Relaxed structures: InAlSb2

Biaxial strain was applied to InAlSb2 in the (001) plane. Positive strain is tensile. The atoms and the rest of the lattice relaxed, so that the only stress is the imposed one.

InAlSb2 (P-4m2), -0.75% biaxial strain in the (001) plane, relaxed in PBE (ABINIT):
{"group": "P-4m2", "cell": {"a": 4.508, "c": 6.465}, "sites": [["Al", "1a", 0, 0, 0], ["In", "1c", 0.5, 0.5, 0.5], ["Sb", "2g", 0, 0.5, 0.2324]]}

InAlSb2 (P-4m2), -1.5% biaxial strain in the (001) plane, relaxed in PBE (ABINIT):
{"group": "P-4m2", "cell": {"a": 4.473, "c": 6.512}, "sites": [["Al", "1a", 0, 0, 0], ["In", "1c", 0.5, 0.5, 0.5], ["Sb", "2g", 0, 0.5, 0.2325]]}

InAlSb2 (P-4m2), -2.25% biaxial strain in the (001) plane, relaxed in PBE (ABINIT):
{"group": "P-4m2", "cell": {"a": 4.439, "c": 6.558}, "sites": [["Al", "1a", 0, 0, 0], ["In", "1c", 0.5, 0.5, 0.5], ["Sb", "2g", 0, 0.5, 0.2326]]}

InAlSb2 (P-4m2), -2.25% biaxial strain in the (001) plane, other dimensions held, relaxed in PBE (ABINIT):
{"group": "P-4m2", "cell": {"a": 4.439, "c": 6.418}, "sites": [["Al", "1a", 0, 0, 0], ["In", "1c", 0.5, 0.5, 0.5], ["Sb", "2g", 0, 0.5, 0.2323]]}
